Relaxed structures from a DFT study of SnO2 (P42/mnm) with Ta on 2.08% of the Sn sites (5.7×10²⁰ cm⁻³); periodic array of neutral dopants, at the undoped r2SCAN lattice

They can include metastable forms, forms that only their symmetry keeps from distorting, and reference structures, such as a clean host or a free molecule. Many lattices were held, and may come from another functional.

A doped cell (96 O, 47 Sn and 1 Ta atoms), relaxed in r2SCAN on the undoped crystal's lattice:
144
Lattice="-9.5187 9.5187 0 -9.5187 -9.5187 0 9.5187 0 9.6027" pbc="T T T"
O -8.102 -8.102 0
O -10.973 -6.216 0
O -6.223 -6.223 0
Sn -9.52 -4.754 0
Sn -4.759 -4.759 0
O -12.825 -3.306 0
O -8.06 -3.31 0
O -3.295 -3.295 0
O -15.735 -1.455 0
O -10.974 -1.456 0
O -6.209 -1.459 0
O -1.416 -1.416 0
Sn -14.272 -0.001 0
Sn -9.519 0 0
Sn -4.765 0.001 0
Ta 0 0 0
O -12.829 1.459 0
O -8.063 1.456 0
O -3.303 1.455 0
O -10.978 3.31 0
O -6.213 3.306 0
Sn -9.517 4.754 0
Sn -4.759 4.759 0
O -8.064 6.216 0
O -0.907 0.907 1.526
O -8.611 8.611 1.526
Sn -7.131 -7.131 1.605
O -8.599 -5.701 1.594
O -10.444 -3.839 1.602
O -5.682 -3.837 1.599
Sn -11.899 -2.38 1.6
Sn -7.139 -2.38 1.6
Sn -2.387 -2.387 1.605
O -13.358 -0.926 1.602
O -8.592 -0.926 1.599
O -3.818 -0.919 1.594
O -15.22 0.919 1.594
O -10.445 0.926 1.599
O -5.68 0.926 1.602
Sn -11.899 2.38 1.6
Sn -7.138 2.38 1.6
Sn -2.393 2.393 1.597
O -13.355 3.837 1.599
O -8.593 3.839 1.602
O -3.837 3.837 1.602
O -10.438 5.701 1.594
O -5.681 5.681 1.602
Sn -7.126 7.126 1.597
O -6.217 -6.217 3.206
Sn -9.517 -4.761 3.2
Sn -4.759 -4.759 3.203
O -8.062 -3.309 3.201
O -3.301 -3.301 3.206
O -10.972 -1.453 3.201
O -6.21 -1.457 3.201
O -1.444 -1.444 3.185
Sn -14.28 0.002 3.2
Sn -9.519 0 3.194
Sn -4.758 -0.002 3.2
Sn 0 0 3.216
O -3.285 1.441 3.192
O 1.444 1.444 3.185
O -12.827 1.457 3.201
O -8.065 1.453 3.201
O -10.976 3.309 3.201
O -6.214 3.305 3.201
O -1.441 3.285 3.192
Sn -9.521 4.761 3.2
Sn -4.759 4.759 3.203
O -8.078 6.234 3.192
O -3.305 6.214 3.201
O -6.234 8.078 3.192
Sn -2.38 -7.138 4.801
O -3.833 -5.686 4.803
O -5.686 -3.833 4.803
O -0.925 -3.833 4.801
Sn -11.896 -2.377 4.797
Sn -7.138 -2.38 4.801
Sn -2.377 -2.377 4.805
Sn 2.38 -2.38 4.802
O -8.593 -0.925 4.802
O -3.833 -0.925 4.801
O 0.925 -0.925 4.8
O -10.444 0.925 4.802
O -5.686 0.925 4.801
O -0.925 0.925 4.8
O 3.833 0.925 4.801
Sn -7.142 2.377 4.797
Sn -2.38 2.38 4.802
Sn 2.377 2.377 4.805
O -8.594 3.833 4.801
O -3.833 3.833 4.8
O 0.925 3.833 4.801
O -5.686 5.686 4.8
O -0.925 5.686 4.801
O -3.833 8.594 4.801
O -3.285 -8.078 6.411
O -6.214 -6.214 6.402
O -1.441 -6.234 6.411
Sn -4.759 -4.759 6.399
Sn 0.002 -4.761 6.403
O -8.078 -3.285 6.411
O -3.305 -3.305 6.402
O 1.457 -3.309 6.402
O -1.453 -1.453 6.402
O 3.309 -1.457 6.402
O -10.962 -1.444 6.418
O -6.234 -1.441 6.411
Sn -9.519 0 6.387
Sn -4.761 0.002 6.403
Sn 0 0 6.409
Sn 4.761 -0.002 6.403
O -8.075 1.444 6.418
O -3.309 1.457 6.402
O 1.453 1.453 6.402
O -6.217 3.301 6.397
O -1.457 3.309 6.402
Sn -4.759 4.759 6.4
Sn -0.002 4.761 6.403
O -3.301 6.217 6.397
Sn -2.393 -7.126 8.005
O -3.837 -5.681 8.001
O 0.919 -5.701 8.009
O -5.681 -3.837 8.001
O -0.926 -3.839 8
O 3.837 -3.837 8.003
Sn -7.126 -2.393 8.005
Sn -2.38 -2.38 8.003
Sn 2.38 -2.38 8.003
O -3.839 -0.926 8
O 0.926 -0.926 8.004
O 5.701 -0.919 8.009
O -5.701 0.919 8.009
O -0.926 0.926 8.004
O 3.839 0.926 8
Sn -7.131 2.387 7.998
Sn -2.38 2.38 8.003
Sn 2.38 2.38 8.003
O -3.837 3.837 8.003
O 0.926 3.839 8
O -0.919 5.701 8.009
Sn -2.387 7.131 7.998
O -0.907 -8.611 8.076
O -8.611 -0.907 8.076
